Relaxed structures: Na3TeH

In Na3TeH, every Na atom was replaced by Li or Rb. Each began in the structure of Na3TeH, and the atoms and the lattice relaxed within its symmetry.

Na3TeH (Pm-3m), relaxed in r2SCAN-L (VASP):
{"group": "Pm-3m", "cell": {"a": 4.682}, "sites": [["H", "1b", 0.5, 0.5, 0.5], ["Na", "3c", 0, 0.5, 0.5], ["Te", "1a", 0, 0, 0]]}

Li3TeH (Pm-3m), relaxed in r2SCAN (our DFT code):
{"group": "Pm-3m", "cell": {"a": 4.197}, "sites": [["H", "1b", 0.5, 0.5, 0.5], ["Li", "3c", 0, 0.5, 0.5], ["Te", "1a", 0, 0, 0]]}

Li3TeH (Pm-3m), relaxed in LDA (Quantum ESPRESSO):
{"group": "Pm-3m", "cell": {"a": 4.086}, "sites": [["H", "1b", 0.5, 0.5, 0.5], ["Li", "3c", 0, 0.5, 0.5], ["Te", "1a", 0, 0, 0]]}

Li3TeH (Pm-3m), relaxed in r2SCAN+rVV10 (our DFT code):
{"group": "Pm-3m", "cell": {"a": 4.18}, "sites": [["H", "1b", 0.5, 0.5, 0.5], ["Li", "3c", 0, 0.5, 0.5], ["Te", "1a", 0, 0, 0]]}

Li3TeH (Pm-3m), relaxed in r2SCAN-L (VASP):
{"group": "Pm-3m", "cell": {"a": 4.139}, "sites": [["H", "1b", 0.5, 0.5, 0.5], ["Li", "3c", 0, 0.5, 0.5], ["Te", "1a", 0, 0, 0]]}

Rb3TeH (Pm-3m), relaxed in LDA (Quantum ESPRESSO):
{"group": "Pm-3m", "cell": {"a": 5.404}, "sites": [["H", "1b", 0.5, 0.5, 0.5], ["Rb", "3c", 0, 0.5, 0.5], ["Te", "1a", 0, 0, 0]]}

Rb3TeH (Pm-3m), relaxed in r2SCAN+rVV10 (our DFT code):
{"group": "Pm-3m", "cell": {"a": 5.544}, "sites": [["H", "1b", 0.5, 0.5, 0.5], ["Rb", "3c", 0, 0.5, 0.5], ["Te", "1a", 0, 0, 0]]}

Rb3TeH (Pm-3m), relaxed in r2SCAN-L (VASP):
{"group": "Pm-3m", "cell": {"a": 5.561}, "sites": [["H", "1b", 0.5, 0.5, 0.5], ["Rb", "3c", 0, 0.5, 0.5], ["Te", "1a", 0, 0, 0]]}
